Crystal record: GdY2Zn4Sn4 (Immm)

The starting structure is that of Y3Cu4Sn4 (Immm), with the Y on one of its sites replaced by Gd, and Cu replaced by Zn.

VASP relaxed the atoms and the lattice in PBE+U, with PBE PAW potentials (Zn, Y_sv, Sn_d, Gd), a 520 eV cutoff, Gaussian smearing of 0.1 eV, U = 6 eV on Gd f and 4×4×4 k-points along the computed cell's own vectors. The spins are collinear and spin–orbit coupling is left out, so no moment has an orbital part. An atom's moment is the part within a sphere round it, so the atoms' moments needn't add up to the cell's. In a test, a search of spin orders like the one below ended with antiparallel spins for three in four known antiferromagnets, and with parallel ones for seven in eight ferromagnets.

Computing times, on virtual CPUs of a shared server
Method | k-points | Work | Runs | Total CPU time
PBE+U (VASP) | 4×4×4 | 1 cell of 22 atoms, relaxed | 13 | 42 h
A total includes any relaxation, mostly from another method's geometry, and further runs for band edges, spin states, other properties or references, whose cells and meshes can differ.

A machine-learned potential finds that the relaxed structure, once disturbed, distorts and gains about 11 meV per atom or more. The PBE+U formation energy is against the pure elements, each relaxed by the same method, and has no fitted corrections. In a test on known compounds, such values lay typically 0.05 eV per atom from measured enthalpies, and over 0.18 in one case of ten. It doesn't show whether the crystal is stable against other compounds.

The crystal is orthorhombic (Immm). Its 22-atom cell in fractional coordinates:
a, b, c = 8.487, 8.487, 8.902 Å; α, β, γ = 77.88°, 118.47°, 116.13°
Zn 0.7638 0.9012 0.33
Zn 0.5662 0.0988 0.33
Zn 0.4338 0.9012 0.67
Zn 0.2362 0.0988 0.67
Zn 0.2638 0.4012 0.33
Zn 0.0662 0.5988 0.33
Zn 0.9338 0.4012 0.67
Zn 0.7362 0.5988 0.67
Y 0.8738 0 0.7476
Y 0.1262 0 0.2524
Y 0.3738 0.5 0.7476
Y 0.6262 0.5 0.2524
Sn 0.5363 0.25 0.5726
Sn 0.4637 0.75 0.4274
Sn 0.35 0.15 0
Sn 0.65 0.85 0
Sn 0.0363 0.75 0.5726
Sn 0.9637 0.25 0.4274
Sn 0.85 0.65 0
Sn 0.15 0.35 0
Gd 0.75 0.25 0
Gd 0.25 0.75 0

Spin moments in μB, in the same order of atoms:
PBE+U: 0.00 0.00 0.00 0.00 0.00 0.00 0.00 0.00 0.00 0.00 0.00 0.00 0.00 0.00 0.00 0.00 0.00 0.00 0.00 0.00 6.96 −6.96

Property | Method and value
Net spin moment of the 22-atom cell | PBE+U gives 0.00 μB
Formation energy | PBE+U gives −0.398 eV/atom
Volume | PBE+U gives 23.00 Å³ per atom

In PBE+U the state given has antiparallel spins that cancel, and no gap or one of under 0.1 eV. Its spins started with sizes of 7 μB on Gd. The cell was doubled to hold this order. The crystal was first relaxed from a start with parallel spins, and two other patterns of signs were then tried at that geometry. The lower lay 6 meV per atom of Gd below the first state, so it was relaxed in its turn and is the one given. The first had parallel spins, with a net moment of 14.55 μB for this cell. So small a difference leaves the true order open. The relaxation kept the symmetry of the atoms and their starting spins. Any distortions of under 0.02 Å were then averaged out.